Relaxed structures: Mg3ZnS4

In Mg3ZnS4, every Mg atom was replaced by Cu, Cd or Sn. Each began in the structure of Mg3ZnS4, and the atoms and the lattice relaxed within its symmetry.

Mg3ZnS4 (P3m1), relaxed in r2SCAN (VASP):
{"group": "P3m1", "cell": {"a": 3.952, "c": 12.904}, "sites": [["Mg", "1a", 0, 0, 0.2194], ["Mg", "1b", "1/3", "2/3", 0.9644], ["Mg", "1c", "2/3", "1/3", 0.4733], ["S", "1a", 0, 0, 0.0296], ["S", "1a", 0, 0, 0.537], ["S", "1b", "1/3", "2/3", 0.7742], ["S", "1c", "2/3", "1/3", 0.2838], ["Zn", "1a", 0, 0, 0.7182]]}

Mg3ZnS4 (P3m1), relaxed in LDA (GPAW):
{"group": "P3m1", "cell": {"a": 3.895, "c": 12.762}, "sites": [["Mg", "1a", 0, 0, 0.219], ["Mg", "1b", "1/3", "2/3", 0.9629], ["Mg", "1c", "2/3", "1/3", 0.474], ["S", "1a", 0, 0, 0.0293], ["S", "1a", 0, 0, 0.539], ["S", "1b", "1/3", "2/3", 0.7726], ["S", "1c", "2/3", "1/3", 0.2846], ["Zn", "1a", 0, 0, 0.7186]]}

Mg3ZnS4 (P3m1), relaxed in PW91 (SIESTA):
{"group": "P3m1", "cell": {"a": 4.004, "c": 13.047}, "sites": [["Mg", "1a", 0, 0, 0.2195], ["Mg", "1b", "1/3", "2/3", 0.963], ["Mg", "1c", "2/3", "1/3", 0.4745], ["S", "1a", 0, 0, 0.0287], ["S", "1a", 0, 0, 0.5382], ["S", "1b", "1/3", "2/3", 0.7726], ["S", "1c", "2/3", "1/3", 0.2843], ["Zn", "1a", 0, 0, 0.7192]]}

Cu3ZnS4 (P3m1), relaxed in LDA (GPAW):
{"group": "P3m1", "cell": {"a": 3.603, "c": 12.027}, "sites": [["Cu", "1a", 0, 0, 0.2182], ["Cu", "1b", "1/3", "2/3", 0.972], ["Cu", "1c", "2/3", "1/3", 0.4658], ["S", "1a", 0, 0, 0.0357], ["S", "1a", 0, 0, 0.5262], ["S", "1b", "1/3", "2/3", 0.7871], ["S", "1c", "2/3", "1/3", 0.2806], ["Zn", "1a", 0, 0, 0.7144]]}

Sn3ZnS4 (P3m1), unstable to distortion according to a learned potential, relaxed in LDA (GPAW):
{"group": "P3m1", "cell": {"a": 3.706, "c": 17.968}, "sites": [["S", "1a", 0, 0, 0.0244], ["S", "1a", 0, 0, 0.5729], ["S", "1b", "1/3", "2/3", 0.7431], ["S", "1c", "2/3", "1/3", 0.2977], ["Sn", "1a", 0, 0, 0.2159], ["Sn", "1b", "1/3", "2/3", 0.9427], ["Sn", "1c", "2/3", "1/3", 0.4911], ["Zn", "1a", 0, 0, 0.7122]]}

Sn3ZnS4 (P3m1), unstable to distortion according to a learned potential, relaxed in PW91 (SIESTA) (doubtful: it relaxed to a cell whose proportions differ from the given one's by over 8%):
{"group": "P3m1", "cell": {"a": 3.866, "c": 18.358}, "sites": [["S", "1a", 0, 0, 0.0235], ["S", "1a", 0, 0, 0.572], ["S", "1b", "1/3", "2/3", 0.7431], ["S", "1c", "2/3", "1/3", 0.2974], ["Sn", "1a", 0, 0, 0.2163], ["Sn", "1b", "1/3", "2/3", 0.9423], ["Sn", "1c", "2/3", "1/3", 0.4913], ["Zn", "1a", 0, 0, 0.7142]]}
